Ru2Rh3Al5 (P4/mmm)

Ru2Rh3Al5 was modelled from Ir2Rh3Al5 (P4/mmm; itself made from RhAl by substitution) by replacing Ir by Ru.

The geometry is from r2SCAN (our DFT code, 500 eV cutoff) under symmetry constraints. Values from PBEsol (our DFT code) follow a separate relaxation.

Computing times, on virtual CPUs of a shared Intel Xeon server
Method | k-points | One run
r2SCAN (our DFT code) | 11×11×2 | 60 s on 1 CPU
PBEsol (our DFT code) | 11×11×2 | 43 s on 1 CPU
rSCAN (GPAW) | 11×11×2 | not given
HSE06 (our DFT code) | 10×10×2 | 2.1 min on 4 CPUs
PBEsol+DMFT (w2dynamics) | 12×12×2 | not given
One run is the wall time to compute the 10-atom cell from scratch, at fixed geometry with those k-points, plus any analysis of its bands, orbitals and charges, which differs between methods. DMFT's k-points and times are for primitive cells, which can have fewer atoms, and one run covers its bands and all the iterations of its loop.

The resistivity is only the part that phonons cause in a perfect, ordered crystal, by the Boltzmann equation with harmonic phonons and no thermal expansion. In tests, half of 74 compounds measured 1.1 to 2 times r2SCAN's value, or 1.2 to 2.1 times PBEsol's, in part from their defects. A quarter measured more, carbides often several times as much, and a few about a third less than was computed. The mean over directions is the inverse of the mean conductivity, and is near a polycrystal's value.

Property | r2SCAN | PBEsol
Formation energy (eV/atom) | −1.027 | −0.941
Volume per atom (Å³) | 13.20 | 13.13
Resistivity from phonons at 300 K (mean over directions), in μΩ cm | 5.52 | 5.83
Bulk modulus (GPa) | n/a | 215

It has no band gap in r2SCAN, and the states at the Fermi level are mainly Ru d and Rh d. It has none in HSE06 either. Dynamical mean-field theory (PBEsol+DMFT in w2dynamics; U = 4.5 eV and J = 0.67 eV on Rh d; U = 4.7 eV and J = 0.62 eV on Ru d) describes the paramagnet at 600 K. Such results depend on U and J. The paramagnet is a Fermi liquid. It has a mass enhancement of 1.1 and no large unscreened d moment.

At 0 K, r2SCAN finds no imaginary vibration in a supercell of 320 atoms.

data_Ru2Rh3Al5
_symmetry_space_group_name_H-M 'P4/mmm'
_symmetry_Int_Tables_number 123
_cell_length_a 2.977
_cell_length_b 2.977
_cell_length_c 14.902
_cell_angle_alpha 90
_cell_angle_beta 90
_cell_angle_gamma 90
loop_
_atom_site_label
_atom_site_fract_x
_atom_site_fract_y
_atom_site_fract_z
Al1 0 0 0.1026
Al2 0 0 0.2963
Al3 0 0 0.5
Rh1 0.5 0.5 0
Rh2 0.5 0.5 0.4008
Ru1 0.5 0.5 0.2001